Computed properties of Cs2Ge2Cl5Br (Cmmm)

Cs2Ge2Cl5Br was derived from Cs2Pb2Cl5Br (Cmmm; itself made from CsPbCl3 by substitution) by replacing Pb by Ge.

How was it computed?
PBEsol: plane-wave DFT (GPAW), gave the structure
HSE06@PBE: hybrid DFT (GPAW), at the PBEsol geometry
PET-OMAD-S: machine-learned potential, relaxed for itself
r2SCAN: meta-GGA DFT (VASP), at the PBEsol geometry

Computing times, on virtual CPUs of a shared server
Method | k-points | One run
PBEsol (GPAW) | 3×3×4 | 3 min on 2 CPUs
r2SCAN (VASP) | 3×3×4 | not given
HSE06@PBE (GPAW) | 2×2×3 | 85 s on 2 CPUs
PET-OMAD-S | n/a | under 1 s on 1 CPU
One run is the wall time to compute the 10-atom cell from scratch, at fixed geometry with those k-points, plus any analysis of its bands, orbitals and charges, which differs between methods.

A machine-learned potential finds that this structure, once disturbed, distorts and gains at least 31 meV per atom. The formation energy's elemental references include the Br2 molecule.

Where are the atoms?
Orthorhombic, Cmmm (No. 65), with a = 10.432 Å, b = 10.685 Å, c = 5.229 Å
Cl 2d (0, 0, 1/2), 4f (1/4, 1/4, 1/2), 4i (0, 0.2437, 0)
Br 2c (0, 1/2, 1/2)
Cs 4g (0.2463, 0, 0)
Ge 4j (0, 0.2443, 1/2)

Ge has 1 Br at 2.73 and 5 Cl at 2.61 Å.

What is known of its stability?
At 0 K, PET-OMAD-S finds it unstable, with imaginary vibration at the zone centre (down to 108i cm⁻¹).

What does the calculation predict?
Property | Method and value
Band gap (eV) | PBEsol gives 0.46, HSE06@PBE gives 1.12, r2SCAN gives 0.69
Formation energy (eV/atom) | PBEsol gives −1.386, PET-OMAD-S gives −1.365
Volume per atom (Å³) | PBEsol gives 29.14, PET-OMAD-S gives 29.05
Harmonic-mean electron mass (m_e) | PBEsol gives 0.102
Harmonic-mean hole mass (m_e) | PBEsol gives 0.06

In PBEsol the gap is direct; the valence edge is mainly Ge s and Cl p; the conduction edge is mainly Ge p.